Computed properties of BaLa2PbO6 (R-3)

BaLa2PbO6 was derived from CaLa2GeO6 (R-3) by replacing Ge by Pb, then replacing Ca by Ba.

Method
We optimised the atoms and lattice with plane-wave HSE06 in VASP, keeping the symmetry. For comparison we relaxed it with r2SCAN (VASP) and the machine-learned potential MACE-MPA-0.

Computing times, on virtual CPUs of a shared Intel Xeon server
Method | k-points | One run
HSE06 (VASP) | 2×2×2 | 14 min on 2 CPUs
r2SCAN (VASP) | 5×5×5 | 8.8 min on 6 CPUs
mBJ (VASP) | 5×5×5 | 28 min on 1 CPU
TASK (VASP) | 5×5×5 | 7.8 min on 1 CPU
B3PW91 (VASP) | 3×3×3 | 4.3 min on 12 CPUs
HSE06+BSE (VASP) | 5×5×5 | 22 min on 16 CPUs
MACE-MPA-0 | n/a | under 1 s on 1 CPU
One run is the wall time to compute the 10-atom cell from scratch, at fixed geometry with those k-points, plus any analysis of its bands, orbitals and charges, which differs between methods. Semilocal runs correct the energies, forces and stresses of HSE06 (VASP) for a coarse k-mesh, and a single run's time leaves them out. The time of a method with +BSE in its name includes its semilocal bands and screening, but not the run whose gap it borrows.

Spin-orbit coupling is left out of the properties listed below, though the crystal holds Pb. Optical values are for the mean permittivity over polarisations, from direct transitions, broadened by 0.1 eV or more, and lack excitons, local fields and phonons. They have a k-mesh of their own (8×8×8), which can leave them a few per cent off. For HSE06 they come from its own bands, often on a coarser mesh. The onset of absorption is not the band gap. In tests on known crystals, it was typically 23% too low in PBEsol and 8% too low in r2SCAN, but 9% too high with the hybrid HSE06. In tests on transparent crystals, the index at 589 nm was typically 11% too high in PBEsol and 6% too high in r2SCAN, and 3 or 4% off with the hybrid HSE06. The HSE06 k-mesh is coarse, which can put its gap about 0.1 eV off.

Structure
{"space_group": "R-3 (No. 148, hexagonal axes)", "abc_angstrom": [6.339, 6.339, 15.342], "angles": [90, 90, 120], "sites": [["O", "18f", 0.0675, 0.3937, 0.2559], ["Ba", "3a", 0, 0, 0], ["Pb", "3b", 0, 0, 0.5], ["La", "6c", 0, 0, 0.286]]}

Ba has 6 O at 2.65 Å; La has 6 O at 2.36 to 2.57 Å; Pb has 6 O at 2.19 Å.

Properties
Property | HSE06 | r2SCAN | MACE-MPA-0
Band gap (eV) | 3.81 | 2.72 | n/a
Formation energy (eV/atom) | −2.559 | −2.730 | −2.627
Volume per atom (Å³) | 17.80 | 17.94 | 18.51
Onset of strong absorption (10 per μm), in eV | 4.59 | 3.43 | n/a
Reflectance at 589 nm (%) | 10.9 | 13.8 | n/a
Refractive index at 589 nm | 1.98 | 2.18 | n/a

In HSE06 the gap is indirect; the valence edge is mainly O p; the conduction edge is mainly Pb s and O p. PBEsol in the program GPAW has no result, as it didn't converge within the allowed steps. LDA in the program GPAW has no result, as it didn't converge within the allowed steps.

Stability
At 0 K, MACE-MPA-0 finds no imaginary vibration in a supercell of 80 atoms.